In2AlTeSe2 (Cm)

In2AlTeSe2 was derived from In2GaTeSe2 (Cm; itself made from InSe by substitution) by replacing Ga by Al.

How was it computed?
Structure relaxed by HSE06+D3 in the program VASP. Relaxed separately: r2SCAN+D3(BJ) (VASP) and the machine-learned potential MACE-MPA-0+D3(BJ).

Computing times, on virtual CPUs of a shared AMD EPYC server
Method | k-points | One run
HSE06+D3 (VASP) | 3×2×3 | not given
r2SCAN+D3(BJ) (VASP) | 6×3×6 | not given
r2SCAN+D4 (VASP) | 6×3×6 | not given
TASK (GPAW) | 6×3×6 | 17 min on 8 CPUs
MACE-MPA-0+D3(BJ) | n/a | under 1 s on 1 CPU
One run is the wall time to compute the 12-atom cell from scratch, at fixed geometry with those k-points, plus any analysis of its bands, orbitals and charges, which differs between methods. Semilocal runs correct the energies, forces and stresses of HSE06+D3 (VASP) for a coarse k-mesh, and a single run's time leaves them out.

Spin-orbit coupling is left out of the properties listed below, though the crystal holds Te. HSE06+D3 (VASP): In tests on layered crystals, this functional mostly had a layer's own lattice within 1%, but put the layers 2 to 3% too far apart. The HSE06+D3 k-mesh is coarse, which can put its gap about 0.1 eV off.

What does the calculation predict?
Property | HSE06+D3 | r2SCAN+D3(BJ) | MACE-MPA-0+D3(BJ)
Band gap (eV) | 1.56 | 1.18 | n/a
Formation energy (eV/atom) | n/a | −0.597 | −0.440
Volume per atom (Å³) | 30.52 | 30.04 | 30.24
Bulk modulus (GPa) | n/a | n/a | 26

In HSE06+D3 the gap is direct; the valence edge is mainly Se p and Te p. Rev-vdW-DF2 in the program VASP disagrees on the band gap, giving 0.52 eV. TASK in the program GPAW disagrees on the band gap, giving 2.06 eV.

What is known of its stability?
At 0 K, MACE-MPA-0+D3(BJ) finds no imaginary vibration in a supercell of 24 atoms.

Where are the atoms?
The crystal is monoclinic (Cm). Its primitive cell in extended XYZ format, in Å:
12
Lattice="0 4.0258 0 2.3759 0 -8.6844 -10.4789 -2.0129 0.0133" pbc="T T T"
Al -4.651 0 -5.785
Al -1.053 2.013 -5.823
Se -5.832 2.013 -1.028
Se -2.398 0 -1.178
Se -0.046 0 -4.793
Se -9.268 0 -1.221
In -8.125 2.013 -5.97
In -0.023 0 -0.077
In -4.642 0 -8.461
In -1.099 2.013 -8.496
Te -3.4 2.013 -4.596
Te -6.916 0 -4.432